Relaxed structures: Ti2Nb3Ru5

In Ti2Nb3Ru5, every Ru atom was replaced by Co, Ni or Cu. Each began in the structure of Ti2Nb3Ru5, and the atoms and the lattice relaxed within its symmetry.

Ti2Nb3Ru5 (P4/mmm), relaxed in vdW-DF3-opt1 (Quantum ESPRESSO):
{"group": "P4/mmm", "cell": {"a": 3.055, "c": 16.082}, "sites": [["Nb", "1b", 0, 0, 0.5], ["Nb", "2g", 0, 0, 0.1041], ["Ru", "1c", 0.5, 0.5, 0], ["Ru", "2h", 0.5, 0.5, 0.2088], ["Ru", "2h", 0.5, 0.5, 0.3952], ["Ti", "2g", 0, 0, 0.3023]]}

Ti2Nb3Ru5 (P4/mmm), relaxed in r2SCAN+rVV10 (our DFT code):
{"group": "P4/mmm", "cell": {"a": 3.072, "c": 15.977}, "sites": [["Nb", "1b", 0, 0, 0.5], ["Nb", "2g", 0, 0, 0.1037], ["Ru", "1c", 0.5, 0.5, 0], ["Ru", "2h", 0.5, 0.5, 0.2078], ["Ru", "2h", 0.5, 0.5, 0.3958], ["Ti", "2g", 0, 0, 0.3021]]}

Ti2Nb3Co5 (P4/mmm), relaxed in PBEsol (our DFT code):
{"group": "P4/mmm", "cell": {"a": 2.801, "c": 16.773}, "sites": [["Co", "1c", 0.5, 0.5, 0], ["Co", "2h", 0.5, 0.5, 0.216], ["Co", "2h", 0.5, 0.5, 0.3896], ["Nb", "1b", 0, 0, 0.5], ["Nb", "2g", 0, 0, 0.105], ["Ti", "2g", 0, 0, 0.3026]]}

Ti2Nb3Co5 (P4/mmm), relaxed in r2SCAN+rVV10 (our DFT code):
{"group": "P4/mmm", "cell": {"a": 2.802, "c": 16.924}, "sites": [["Co", "1c", 0.5, 0.5, 0], ["Co", "2h", 0.5, 0.5, 0.2168], ["Co", "2h", 0.5, 0.5, 0.3893], ["Nb", "1b", 0, 0, 0.5], ["Nb", "2g", 0, 0, 0.1053], ["Ti", "2g", 0, 0, 0.3028]]}

Ti2Nb3Co5 (P4/mmm), relaxed in HSE06 (our DFT code):
{"group": "P4/mmm", "cell": {"a": 2.791, "c": 16.984}, "sites": [["Co", "1c", 0.5, 0.5, 0], ["Co", "2h", 0.5, 0.5, 0.2182], ["Co", "2h", 0.5, 0.5, 0.3882], ["Nb", "1b", 0, 0, 0.5], ["Nb", "2g", 0, 0, 0.1047], ["Ti", "2g", 0, 0, 0.3023]]}

Ti2Nb3Ni5 (P4/mmm), unstable to distortion according to a learned potential, relaxed in PBEsol (our DFT code):
{"group": "P4/mmm", "cell": {"a": 2.83, "c": 16.898}, "sites": [["Nb", "1b", 0, 0, 0.5], ["Nb", "2g", 0, 0, 0.1053], ["Ni", "1c", 0.5, 0.5, 0], ["Ni", "2h", 0.5, 0.5, 0.2158], ["Ni", "2h", 0.5, 0.5, 0.3906], ["Ti", "2g", 0, 0, 0.3029]]}

Ti2Nb3Ni5 (P4/mmm), unstable to distortion according to a learned potential, relaxed in r2SCAN+rVV10 (our DFT code):
{"group": "P4/mmm", "cell": {"a": 2.858, "c": 16.769}, "sites": [["Nb", "1b", 0, 0, 0.5], ["Nb", "2g", 0, 0, 0.1058], ["Ni", "1c", 0.5, 0.5, 0], ["Ni", "2h", 0.5, 0.5, 0.2184], ["Ni", "2h", 0.5, 0.5, 0.3889], ["Ti", "2g", 0, 0, 0.3033]]}

Ti2Nb3Ni5 (P4/mmm), unstable to distortion according to a learned potential, relaxed in HSE06 (our DFT code):
{"group": "P4/mmm", "cell": {"a": 2.86, "c": 16.781}, "sites": [["Nb", "1b", 0, 0, 0.5], ["Nb", "2g", 0, 0, 0.1064], ["Ni", "1c", 0.5, 0.5, 0], ["Ni", "2h", 0.5, 0.5, 0.2207], ["Ni", "2h", 0.5, 0.5, 0.3884], ["Ti", "2g", 0, 0, 0.304]]}

Ti2Nb3Cu5 (P4/mmm), relaxed in PBEsol (our DFT code):
{"group": "P4/mmm", "cell": {"a": 2.721, "c": 19.146}, "sites": [["Cu", "1c", 0.5, 0.5, 0], ["Cu", "2h", 0.5, 0.5, 0.204], ["Cu", "2h", 0.5, 0.5, 0.3974], ["Nb", "1b", 0, 0, 0.5], ["Nb", "2g", 0, 0, 0.1014], ["Ti", "2g", 0, 0, 0.3006]]}

Ti2Nb3Cu5 (P4/mmm), relaxed in vdW-DF3-opt1 (Quantum ESPRESSO):
{"group": "P4/mmm", "cell": {"a": 2.725, "c": 19.14}, "sites": [["Cu", "1c", 0.5, 0.5, 0], ["Cu", "2h", 0.5, 0.5, 0.2043], ["Cu", "2h", 0.5, 0.5, 0.3972], ["Nb", "1b", 0, 0, 0.5], ["Nb", "2g", 0, 0, 0.1015], ["Ti", "2g", 0, 0, 0.3007]]}

Ti2Nb3Cu5 (P4/mmm), relaxed in r2SCAN+rVV10 (our DFT code):
{"group": "P4/mmm", "cell": {"a": 2.738, "c": 19.145}, "sites": [["Cu", "1c", 0.5, 0.5, 0], ["Cu", "2h", 0.5, 0.5, 0.2045], ["Cu", "2h", 0.5, 0.5, 0.3972], ["Nb", "1b", 0, 0, 0.5], ["Nb", "2g", 0, 0, 0.1016], ["Ti", "2g", 0, 0, 0.3007]]}

Ti2Nb3Cu5 (P4/mmm), relaxed in HSE06 (our DFT code):
{"group": "P4/mmm", "cell": {"a": 2.761, "c": 19.193}, "sites": [["Cu", "1c", 0.5, 0.5, 0], ["Cu", "2h", 0.5, 0.5, 0.2049], ["Cu", "2h", 0.5, 0.5, 0.397], ["Nb", "1b", 0, 0, 0.5], ["Nb", "2g", 0, 0, 0.1021], ["Ti", "2g", 0, 0, 0.3006]]}

Ti2Nb3Co5 (P4/mmm), held on the lattice of Ti2Nb3Ru5, spin-polarized, relaxed in r2SCAN (our DFT code):
{"group": "P4/mmm", "cell": {"a": 3.08, "c": 16.018}, "sites": [["Co", "1c", 0.5, 0.5, 0], ["Co", "2h", 0.5, 0.5, 0.2051], ["Co", "2h", 0.5, 0.5, 0.3963], ["Nb", "1b", 0, 0, 0.5], ["Nb", "2g", 0, 0, 0.1017], ["Ti", "2g", 0, 0, 0.3013]]}

Ti2Nb3Co5 (P4/mmm), held on the lattice of Ti2Nb3Ru5, spin-polarized, relaxed in PBEsol (our DFT code):
{"group": "P4/mmm", "cell": {"a": 3.053, "c": 15.995}, "sites": [["Co", "1c", 0.5, 0.5, 0], ["Co", "2h", 0.5, 0.5, 0.2071], ["Co", "2h", 0.5, 0.5, 0.3921], ["Nb", "1b", 0, 0, 0.5], ["Nb", "2g", 0, 0, 0.1023], ["Ti", "2g", 0, 0, 0.3009]]}

Ti2Nb3Co5 (P4/mmm), held on the lattice of Ti2Nb3Ru5, spin-polarized, relaxed in r2SCAN+rVV10 (our DFT code):
{"group": "P4/mmm", "cell": {"a": 3.072, "c": 15.978}, "sites": [["Co", "1c", 0.5, 0.5, 0], ["Co", "2h", 0.5, 0.5, 0.2052], ["Co", "2h", 0.5, 0.5, 0.3962], ["Nb", "1b", 0, 0, 0.5], ["Nb", "2g", 0, 0, 0.1017], ["Ti", "2g", 0, 0, 0.3012]]}
